Relaxed structures: NbB2

In NbB2, one B atom in 16 was replaced by F, Br or Te. All runs used one cell of 24 atoms, in which the atoms and the lattice relaxed.

F substituting for B in NbB2 (P6/mmm), 1 in 16, relaxed in r2SCAN (VASP):
24
Lattice="6.3104 0 0 -3.1552 5.4403 -0.0356 0 -0.043 6.6694" pbc="T T T"
Nb -0.003 0.011 0.016
B -0.003 3.753 1.464
B 1.654 0.799 1.597
B 4.651 0.799 1.597
B 3.152 1.754 1.614
B 3.152 3.58 1.617
B -1.571 4.49 1.597
B 1.566 4.49 1.597
F -0.003 2.466 2.197
Nb 3.152 5.326 3.298
Nb -0.003 5.368 3.259
Nb 1.738 2.639 3.439
Nb 4.566 2.639 3.439
B -0.003 3.555 4.913
B 1.565 0.836 4.973
B 4.74 0.836 4.973
B -0.003 1.748 4.971
B 3.152 1.735 5
B 3.152 3.584 5.036
B -1.577 4.485 4.957
B 1.571 4.485 4.957
Nb 3.152 -0.029 6.552
Nb 1.606 2.669 6.568
Nb 4.698 2.669 6.568

F substituting for B in NbB2 (P6/mmm), 1 in 16, relaxed in PBEsol (VASP):
24
Lattice="6.2961 0 0 -3.1481 5.42 -0.0294 0 -0.0357 6.5984" pbc="T T T"
Nb -0.003 0.007 0.012
B -0.003 3.74 1.46
B 1.648 0.802 1.587
B 4.643 0.802 1.587
B 3.145 1.752 1.601
B 3.145 3.571 1.602
B -1.573 4.472 1.592
B 1.568 4.472 1.592
F -0.003 2.423 2.155
Nb -0.003 5.351 3.233
Nb 3.145 5.312 3.268
Nb 1.726 2.645 3.389
Nb 4.564 2.645 3.389
B 1.562 0.841 4.923
B 4.728 0.841 4.923
B -0.003 1.749 4.92
B 3.145 1.741 4.942
B -0.003 3.549 4.868
B -1.573 4.474 4.912
B 1.568 4.474 4.912
B 3.145 3.578 4.982
Nb 3.145 -0.027 6.498
Nb 1.605 2.664 6.505
Nb 4.686 2.664 6.505

F substituting for B in NbB2 (P6/mmm), 1 in 16, relaxed in optPBE-vdW (VASP):
24
Lattice="6.3321 0 0 -3.166 5.4564 -0.0362 0 -0.0434 6.7331" pbc="T T T"
Nb -0.003 0.015 0.025
B -0.003 3.771 1.474
B 1.665 0.799 1.61
B 4.661 0.799 1.61
B 3.163 1.759 1.631
B 3.163 3.589 1.634
B -1.577 4.502 1.614
B 1.571 4.502 1.614
F -0.003 2.456 2.211
Nb 3.163 5.343 3.322
Nb -0.003 5.38 3.29
Nb 1.745 2.649 3.47
Nb 4.582 2.649 3.47
B 1.569 0.838 5.021
B 4.758 0.838 5.021
B 3.163 1.742 5.047
B -0.003 1.754 5.021
B -0.003 3.566 4.96
B -1.584 4.499 5.005
B 1.578 4.499 5.005
B 3.163 3.6 5.085
Nb 3.163 -0.028 6.611
Nb 1.611 2.677 6.636
Nb 4.716 2.677 6.636

Br substituting for B in NbB2 (P6/mmm), 1 in 16, relaxed in r2SCAN (VASP):
{"group": "P3m1", "cell": {"a": 6.326, "c": 7.126}, "sites": [["B", "1a", 0, 0, 0.7618], ["B", "1c", "2/3", "1/3", 0.2572], ["B", "1c", "2/3", "1/3", 0.7713], ["B", "3d", 0.165, 0.3301, 0.7458], ["B", "3d", 0.2369, 0.4738, 0.2094], ["B", "3d", 0.5028, 0.0055, 0.7508], ["B", "3d", 0.5063, 0.0126, 0.273], ["Br", "1a", 0, 0, 0.3051], ["Nb", "1b", "1/3", "2/3", 0.511], ["Nb", "1b", "1/3", "2/3", 0.9314], ["Nb", "3d", 0.3466, 0.1733, 0.9884], ["Nb", "3d", 0.3577, 0.1789, 0.537]]}

Br substituting for B in NbB2 (P6/mmm), 1 in 16, relaxed in PBEsol (VASP):
{"group": "P3m1", "cell": {"a": 6.293, "c": 7.04}, "sites": [["B", "1a", 0, 0, 0.7599], ["B", "1c", "2/3", "1/3", 0.2591], ["B", "1c", "2/3", "1/3", 0.7682], ["B", "3d", 0.1649, 0.3298, 0.7468], ["B", "3d", 0.2364, 0.4729, 0.2114], ["B", "3d", 0.503, 0.006, 0.7501], ["B", "3d", 0.507, 0.0139, 0.2745], ["Br", "1a", 0, 0, 0.2948], ["Nb", "1b", "1/3", "2/3", 0.5132], ["Nb", "1b", "1/3", "2/3", 0.9322], ["Nb", "3d", 0.347, 0.1735, 0.9922], ["Nb", "3d", 0.3537, 0.1768, 0.5328]]}

Br substituting for B in NbB2 (P6/mmm), 1 in 16, relaxed in optPBE-vdW (VASP):
{"group": "P3m1", "cell": {"a": 6.333, "c": 7.213}, "sites": [["B", "1a", 0, 0, 0.7619], ["B", "1c", "2/3", "1/3", 0.2569], ["B", "1c", "2/3", "1/3", 0.7721], ["B", "3d", 0.1647, 0.3295, 0.7457], ["B", "3d", 0.2359, 0.4718, 0.2071], ["B", "3d", 0.5029, 0.0057, 0.7506], ["B", "3d", 0.5062, 0.0124, 0.2735], ["Br", "1a", 0, 0, 0.3065], ["Nb", "1b", "1/3", "2/3", 0.5091], ["Nb", "1b", "1/3", "2/3", 0.9307], ["Nb", "3d", 0.3465, 0.1733, 0.9917], ["Nb", "3d", 0.3579, 0.179, 0.5359]]}

Te substituting for B in NbB2 (P6/mmm), 1 in 16, relaxed in r2SCAN (VASP):
{"group": "P-6m2", "cell": {"a": 6.368, "c": 7.022}, "sites": [["B", "1b", 0, 0, 0.5], ["B", "1e", "2/3", "1/3", 0], ["B", "1f", "2/3", "1/3", 0.5], ["B", "3j", 0.1976, 0.3952, 0], ["B", "3j", 0.502, 0.004, 0], ["B", "3k", 0.0014, 0.5007, 0.5], ["B", "3k", 0.1663, 0.3326, 0.5], ["Nb", "2h", "1/3", "2/3", 0.2772], ["Nb", "6n", 0.349, 0.1745, 0.2846], ["Te", "1a", 0, 0, 0]]}

Te substituting for B in NbB2 (P6/mmm), 1 in 16, relaxed in PBEsol (VASP):
{"group": "P-6m2", "cell": {"a": 6.348, "c": 6.912}, "sites": [["B", "1b", 0, 0, 0.5], ["B", "1e", "2/3", "1/3", 0], ["B", "1f", "2/3", "1/3", 0.5], ["B", "3j", 0.1987, 0.3974, 0], ["B", "3j", 0.5028, 0.0056, 0], ["B", "3k", 0.001, 0.5005, 0.5], ["B", "3k", 0.1662, 0.3324, 0.5], ["Nb", "2h", "1/3", "2/3", 0.2745], ["Nb", "6n", 0.3517, 0.1759, 0.2784], ["Te", "1a", 0, 0, 0]]}

Te substituting for B in NbB2 (P6/mmm), 1 in 16, relaxed in optPBE-vdW (VASP):
{"group": "P-6m2", "cell": {"a": 6.389, "c": 7.089}, "sites": [["B", "1b", 0, 0, 0.5], ["B", "1e", "2/3", "1/3", 0], ["B", "1f", "2/3", "1/3", 0.5], ["B", "3j", 0.2007, 0.4015, 0], ["B", "3j", 0.5023, 0.0047, 0], ["B", "3k", 0.001, 0.5005, 0.5], ["B", "3k", 0.1663, 0.3325, 0.5], ["Nb", "2h", "1/3", "2/3", 0.2762], ["Nb", "6n", 0.3508, 0.1754, 0.2818], ["Te", "1a", 0, 0, 0]]}
